Triclinic Se5S3 from first principles

This crystal was modelled from S (C2221) by replacing 62.5% of the S by Se in an ordered pattern.

How was it computed?
HSE06+D3: hybrid DFT (VASP), gave the structure
r2SCAN+D3(BJ): meta-GGA DFT (our DFT code), relaxed for itself

Computing times, on virtual CPUs of a shared AMD EPYC server
Method | k-points | One run
HSE06+D3 (VASP) | 3×3×3 | not given
r2SCAN+D3(BJ) (our DFT code) | 6×6×6 | 3.7 min on 1 CPU
OFR2 (VASP) | 6×6×6 | not given
rSCAN (GPAW) | 6×6×6 | not given
Hartree-Fock (our DFT code) | 3×3×3 | 3.5 min on 1 CPU
One run is the wall time to compute the 8-atom cell from scratch, at fixed geometry with those k-points, plus any analysis of its bands, orbitals and charges, which differs between methods. Semilocal runs correct the energies, forces and stresses of HSE06+D3 (VASP) for a coarse k-mesh, and a single run's time leaves them out.

The formation energy's elemental references include the S8 molecule. HSE06+D3 (VASP): In tests on layered crystals, this functional mostly had a layer's own lattice within 1%, but put the layers 2 to 3% too far apart. The HSE06+D3 k-mesh is coarse, which can put its gap about 0.1 eV off.

Where are the atoms?
data_Se5S3
_symmetry_space_group_name_H-M 'P1'
_symmetry_Int_Tables_number 1
_cell_length_a 5.557
_cell_length_b 7.162
_cell_length_c 7.178
_cell_angle_alpha 74.81
_cell_angle_beta 67.98
_cell_angle_gamma 68.09
loop_
_atom_site_label
_atom_site_fract_x
_atom_site_fract_y
_atom_site_fract_z
Se1 0.8532 0.436 0.2326
Se2 0.3518 0.913 0.7268
S1 0.7597 0.9814 0.1758
Se3 0.2437 0.4747 0.6597
Se4 0.012 0.0728 0.2753
S2 0.4753 0.574 0.773
S3 0.4178 0.5215 0.3202
Se5 0.8865 0.0266 0.8365

What does the calculation predict?
Property | HSE06+D3 | r2SCAN+D3(BJ)
Band gap (eV) | 2.47 | 1.69
Formation energy (eV/atom) | n/a | 0.013
Volume per atom (Å³) | 30.40 | 27.76
Harmonic-mean electron mass (m_e) | n/a | 0.679

Hartree-Fock typically makes a semiconductor's gap 5.9 eV too wide. Hartree-Fock in our DFT code disagrees on the band gap, giving 8.69 eV. PBEsol+D3(BJ) in the program VASP disagrees on the volume per atom, giving 23.70 Å³. The machine-learned potential MACE-MPA-0+D3(BJ) has no result, as it relaxes the crystal to another structure.

What is known of its stability?
At 0 K, HSE06+D3 finds no imaginary vibration at the zone centre. Its HSE06+D3 energy of mixing from S and Se in the C2221 structure is +31 meV/atom.